Relaxed structures: TaMnFeSn

In TaMnFeSn, every Ta atom was replaced by V or Nb. Each began in the structure of TaMnFeSn, and the atoms and the lattice relaxed within its symmetry.

TaMnFeSn (F-43m), relaxed in optPBE-vdW (VASP):
{"group": "F-43m", "cell": {"a": 6.153}, "sites": [["Fe", "4d", 0.25, 0.25, 0.75], ["Mn", "4c", 0.25, 0.25, 0.25], ["Sn", "4b", 0, 0, 0.5], ["Ta", "4a", 0, 0, 0]]}

TaMnFeSn (F-43m), relaxed in LDA (GPAW):
{"group": "F-43m", "cell": {"a": 6.012}, "sites": [["Fe", "4d", 0.25, 0.25, 0.75], ["Mn", "4c", 0.25, 0.25, 0.25], ["Sn", "4b", 0, 0, 0.5], ["Ta", "4a", 0, 0, 0]]}

TaMnFeSn (F-43m), relaxed in SCAN (GPAW):
{"group": "F-43m", "cell": {"a": 6.077}, "sites": [["Fe", "4d", 0.25, 0.25, 0.75], ["Mn", "4c", 0.25, 0.25, 0.25], ["Sn", "4b", 0, 0, 0.5], ["Ta", "4a", 0, 0, 0]]}

TaMnFeSn (F-43m), relaxed in HSE06 (our DFT code):
{"group": "F-43m", "cell": {"a": 6.072}, "sites": [["Fe", "4d", 0.25, 0.25, 0.75], ["Mn", "4c", 0.25, 0.25, 0.25], ["Sn", "4b", 0, 0, 0.5], ["Ta", "4a", 0, 0, 0]]}

TaMnFeSn (F-43m), relaxed in HISS (our DFT code):
{"group": "F-43m", "cell": {"a": 6.048}, "sites": [["Fe", "4d", 0.25, 0.25, 0.75], ["Mn", "4c", 0.25, 0.25, 0.25], ["Sn", "4b", 0, 0, 0.5], ["Ta", "4a", 0, 0, 0]]}

VMnFeSn (F-43m), relaxed in r2SCAN (our DFT code) (doubtful: a missing or small moment may come from starting with too little spin, or none):
{"group": "F-43m", "cell": {"a": 5.93}, "sites": [["Fe", "4d", 0.25, 0.25, 0.75], ["Mn", "4c", 0.25, 0.25, 0.25], ["Sn", "4b", 0, 0, 0.5], ["V", "4a", 0, 0, 0]]}

VMnFeSn (F-43m), relaxed in optPBE-vdW (VASP):
{"group": "F-43m", "cell": {"a": 5.991}, "sites": [["Fe", "4d", 0.25, 0.25, 0.75], ["Mn", "4c", 0.25, 0.25, 0.25], ["Sn", "4b", 0, 0, 0.5], ["V", "4a", 0, 0, 0]]}

VMnFeSn (F-43m), relaxed in SCAN (GPAW) (doubtful: a missing or small moment may come from starting with too little spin, or none):
{"group": "F-43m", "cell": {"a": 5.923}, "sites": [["Fe", "4d", 0.25, 0.25, 0.75], ["Mn", "4c", 0.25, 0.25, 0.25], ["Sn", "4b", 0, 0, 0.5], ["V", "4a", 0, 0, 0]]}

VMnFeSn (F-43m), relaxed in HSE06 (our DFT code):
{"group": "F-43m", "cell": {"a": 5.9}, "sites": [["Fe", "4d", 0.25, 0.25, 0.75], ["Mn", "4c", 0.25, 0.25, 0.25], ["Sn", "4b", 0, 0, 0.5], ["V", "4a", 0, 0, 0]]}

VMnFeSn (F-43m), relaxed in HISS (our DFT code):
{"group": "F-43m", "cell": {"a": 5.874}, "sites": [["Fe", "4d", 0.25, 0.25, 0.75], ["Mn", "4c", 0.25, 0.25, 0.25], ["Sn", "4b", 0, 0, 0.5], ["V", "4a", 0, 0, 0]]}

NbMnFeSn (F-43m), relaxed in PBEsol (VASP):
{"group": "F-43m", "cell": {"a": 6.071}, "sites": [["Fe", "4d", 0.25, 0.25, 0.75], ["Mn", "4c", 0.25, 0.25, 0.25], ["Nb", "4a", 0, 0, 0], ["Sn", "4b", 0, 0, 0.5]]}

NbMnFeSn (F-43m), relaxed in optPBE-vdW (VASP):
{"group": "F-43m", "cell": {"a": 6.159}, "sites": [["Fe", "4d", 0.25, 0.25, 0.75], ["Mn", "4c", 0.25, 0.25, 0.25], ["Nb", "4a", 0, 0, 0], ["Sn", "4b", 0, 0, 0.5]]}

NbMnFeSn (F-43m), relaxed in LDA (GPAW):
{"group": "F-43m", "cell": {"a": 6.016}, "sites": [["Fe", "4d", 0.25, 0.25, 0.75], ["Mn", "4c", 0.25, 0.25, 0.25], ["Nb", "4a", 0, 0, 0], ["Sn", "4b", 0, 0, 0.5]]}

NbMnFeSn (F-43m), relaxed in SCAN (GPAW):
{"group": "F-43m", "cell": {"a": 6.094}, "sites": [["Fe", "4d", 0.25, 0.25, 0.75], ["Mn", "4c", 0.25, 0.25, 0.25], ["Nb", "4a", 0, 0, 0], ["Sn", "4b", 0, 0, 0.5]]}

NbMnFeSn (F-43m), relaxed in HSE06 (our DFT code):
{"group": "F-43m", "cell": {"a": 6.077}, "sites": [["Fe", "4d", 0.25, 0.25, 0.75], ["Mn", "4c", 0.25, 0.25, 0.25], ["Nb", "4a", 0, 0, 0], ["Sn", "4b", 0, 0, 0.5]]}

NbMnFeSn (F-43m), relaxed in HISS (our DFT code):
{"group": "F-43m", "cell": {"a": 6.056}, "sites": [["Fe", "4d", 0.25, 0.25, 0.75], ["Mn", "4c", 0.25, 0.25, 0.25], ["Nb", "4a", 0, 0, 0], ["Sn", "4b", 0, 0, 0.5]]}

VMnFeSn (F-43m), held on the lattice of TaMnFeSn, spin-polarized, relaxed in r2SCAN (our DFT code) (doubtful):
{"group": "F-43m", "cell": {"a": 6.093}, "sites": [["Fe", "4d", 0.25, 0.25, 0.75], ["Mn", "4c", 0.25, 0.25, 0.25], ["Sn", "4b", 0, 0, 0.5], ["V", "4a", 0, 0, 0]]}

VMnFeSn (F-43m), held on the lattice of TaMnFeSn, spin-polarized, relaxed in PBEsol (VASP):
{"group": "F-43m", "cell": {"a": 6.066}, "sites": [["Fe", "4d", 0.25, 0.25, 0.75], ["Mn", "4c", 0.25, 0.25, 0.25], ["Sn", "4b", 0, 0, 0.5], ["V", "4a", 0, 0, 0]]}

VMnFeSn (F-43m), held on the lattice of TaMnFeSn, spin-polarized, relaxed in optPBE-vdW (VASP) (doubtful):
{"group": "F-43m", "cell": {"a": 6.153}, "sites": [["Fe", "4d", 0.25, 0.25, 0.75], ["Mn", "4c", 0.25, 0.25, 0.25], ["Sn", "4b", 0, 0, 0.5], ["V", "4a", 0, 0, 0]]}

VMnFeSn (F-43m), held on the lattice of TaMnFeSn, spin-polarized, relaxed in SCAN (GPAW) (doubtful):
{"group": "F-43m", "cell": {"a": 6.077}, "sites": [["Fe", "4d", 0.25, 0.25, 0.75], ["Mn", "4c", 0.25, 0.25, 0.25], ["Sn", "4b", 0, 0, 0.5], ["V", "4a", 0, 0, 0]]}
